GaTaSe4 (P2/c)

This crystal was derived from InTaO4 (P2/c) by replacing O by Se, then replacing In by Ga.

Method
Our DFT code relaxed the cell in PBEsol, with our DFT code's soft PAW datasets, plane waves to 420 eV, Gaussian smearing of 0.1 eV. A copy was also relaxed with the hybrid HSE06 (our DFT code) and r2SCAN (our DFT code).

Computing times, on virtual CPUs of a shared AMD EPYC server
Method | k-points | One run
PBEsol (our DFT code) | 5×4×5 | 1.9 min on 1 CPU
r2SCAN (our DFT code) | 5×4×5 | 49 s on 2 CPUs
HSEsol (VASP) | 3×2×3 | not given
HSE06 (our DFT code) | 5×4×5 | 88 s on 8 CPUs
HSE06 (VASP) | 3×2×3 | not given
One run is the wall time to compute the 12-atom cell from scratch, at fixed geometry with those k-points, plus any analysis of its bands, orbitals and charges, which differs between methods.

An atom moved by 0.9 Å as the cell relaxed, so its bonds may not be those that it was built with.

Structure
The crystal is monoclinic (P2/c). Its primitive cell in extended XYZ format, in Å:
12
Lattice="5.9656 0 -0.4234 0 7.5865 0 -0.8712 0 6.3916" pbc="T T T"
Se 1.501 0.945 0.33
Se 3.594 6.641 5.638
Se 4.029 0.945 2.442
Se 1.065 6.641 3.526
Se 1.034 2.864 3.213
Se 4.06 4.722 2.755
Se 3.625 2.864 5.951
Se 1.47 4.722 0.017
Ga -0.653 0.205 4.794
Ga -0.218 7.381 1.598
Ta 2.329 4.43 4.582
Ta 2.765 3.156 1.386

Stability
At 0 K, PBEsol finds it unstable, with imaginary vibration at the zone centre (down to 38i cm⁻¹).

Properties
Property | PBEsol | HSE06 | r2SCAN
Band gap (eV) | 0.05 | 0.83 | 0.46
Formation energy (eV/atom) | −0.502 | −0.625 | −0.647
Volume per atom (Å³) | 23.87 | 25.58 | 25.45
Bulk modulus (GPa) | 35 | n/a | 37
Harmonic-mean electron mass (m_e) | n/a | 0.851 | n/a
Harmonic-mean hole mass (m_e) | n/a | 0.42 | 0.44

The machine-learned potential SevenNet-0 has no result, as it relaxes the parent to another structure.